Computed properties of BaRhCl6 (R-3m)

This crystal was derived from BaRhF6 (R-3m) by replacing F by Cl.

Method
r2SCAN: meta-GGA DFT (our DFT code), gave the structure
PBEsol: plane-wave DFT (our DFT code), relaxed for itself
SevenNet-0: machine-learned potential, relaxed for itself
r2SCAN+D3(BJ): meta-GGA DFT (our DFT code), relaxed for itself

Computing times, on virtual CPUs of a shared AMD EPYC server
Method | k-points | One run
r2SCAN (our DFT code) | 7×7×7 | 1.9 min on 1 CPU
PBEsol (our DFT code) | 7×7×7 | 76 s on 1 CPU
r2SCAN+D3(BJ) (our DFT code) | 7×7×7 | 59 s on 1 CPU
mBEEF (VASP) | 7×7×7 | not given
SevenNet-0 | n/a | under 1 s on 1 CPU
PBEsol+DMFT (w2dynamics) | 6×6×6 | not given
One run is the wall time to compute the 8-atom cell from scratch, at fixed geometry with those k-points, plus any analysis of its bands, orbitals and charges, which differs between methods. DMFT's k-points and times are for primitive cells, which can have fewer atoms, and one run covers its bands and all the iterations of its loop.

r2SCAN tends to overstate a metal's moments. r2SCAN often misses the gap of magnetic compounds like this one. The density of states is a broadened average over interpolated bands, and can be 20% or more from the value at the Fermi level itself. The spins were started parallel, and another order may lie lower.

Structure
data_BaRhCl6
_symmetry_space_group_name_H-M 'R-3m'
_symmetry_Int_Tables_number 166
_cell_length_a 9.274
_cell_length_b 9.274
_cell_length_c 8.159
_cell_angle_alpha 90
_cell_angle_beta 90
_cell_angle_gamma 120
loop_
_atom_site_label
_atom_site_fract_x
_atom_site_fract_y
_atom_site_fract_z
Cl1 0.4341 0.217 0.0017
Rh1 0 0 0.5
Ba1 0 0 0

Stability
At 0 K, r2SCAN finds it unstable, with imaginary vibration at the zone centre (down to 40i cm⁻¹).

Properties
Property | r2SCAN | PBEsol | SevenNet-0 | r2SCAN+D3(BJ)
Formation energy (eV/atom) | −1.493 | −1.312 | −1.371 | −1.552
Spin moment per atom (μB) | 0.12 | 0.09 | n/a | 0.12
Volume per atom (Å³) | 25.32 | 24.09 | 26.97 | 24.70
Bulk modulus (GPa) | n/a | 29 | 17 | n/a
Density of states at E_F (states/eV per atom) | 0.51 | 0.80 | n/a | 0.51
Shear modulus (GPa) | n/a | 12 | 7 | n/a

It has no band gap in r2SCAN, and the states at the Fermi level are mainly Cl p and Rh d. The hybrid HSE06 in our DFT code has no result, as its electronic state failed the program's own checks. The hybrid HSE06 in the program VASP has no result, as it failed a test of convergence. Dynamical mean-field theory (PBEsol+DMFT in w2dynamics; U = 4.5 eV and J = 0.67 eV on Rh d; a static U of 4 eV on Cl p) describes the paramagnet at 600 K. Such results depend on U and J, and some true Mott insulators stay metals. The paramagnet is a bad metal, in which d electrons of Rh scatter too strongly to form quasiparticles, so it has no mass enhancement. It has no large unscreened d moment.